Relaxed structures: HfAgF6

In HfAgF6, every Ag atom was replaced by Cu or Au. Each began in the structure of HfAgF6, and the atoms and the lattice relaxed within its symmetry.

HfAgF6 (R-3), unstable to distortion according to a learned potential, relaxed in PBEsol (GPAW) (doubtful: it relaxed to a cell whose proportions differ from the given one's by over 8%):
{"group": "R-3", "cell": {"a": 5.687, "c": 14.62}, "sites": [["Ag", "3a", 0, 0, 0], ["F", "18f", 0.0158, 0.4236, 0.2458], ["Hf", "3b", 0, 0, 0.5]]}

HfCuF6 (R-3), spin-polarized, unstable to distortion according to a learned potential, relaxed in r2SCAN (VASP):
{"group": "R-3", "cell": {"a": 5.232, "c": 13.961}, "sites": [["Cu", "3a", 0, 0, 0], ["F", "18f", 0.0003, 0.3858, 0.2494], ["Hf", "3b", 0, 0, 0.5]]}

HfCuF6 (R-3), spin-polarized, unstable to distortion according to a learned potential, relaxed in PBEsol (GPAW):
{"group": "R-3", "cell": {"a": 5.425, "c": 13.929}, "sites": [["Cu", "3a", 0, 0, 0], ["F", "18f", 0.0002, 0.4115, 0.2497], ["Hf", "3b", 0, 0, 0.5]]}

HfAuF6 (R-3), unstable to distortion according to a learned potential, relaxed in PBEsol (GPAW) (doubtful: it relaxed to a cell whose proportions differ from the given one's by over 8%):
{"group": "R-3", "cell": {"a": 5.597, "c": 15.001}, "sites": [["Au", "3a", 0, 0, 0], ["F", "18f", 0.0199, 0.4015, 0.244], ["Hf", "3b", 0, 0, 0.5]]}

HfCuF6 (R-3m), held on the lattice of HfAgF6, spin-polarized, relaxed in r2SCAN (VASP):
{"group": "R-3m", "cell": {"a": 5.297, "c": 14.961}, "sites": [["Cu", "3a", 0, 0, 0], ["F", "18h", 0.0054, 0.5027, 0.7521], ["Hf", "3b", 0, 0, 0.5]]}

HfCuF6 (R-3m), held on the lattice of HfAgF6, spin-polarized, relaxed in PBEsol (GPAW):
{"group": "R-3m", "cell": {"a": 5.681, "c": 14.622}, "sites": [["Cu", "3a", 0, 0, 0], ["F", "18h", 0.0013, 0.5007, 0.2481], ["Hf", "3b", 0, 0, 0.5]]}
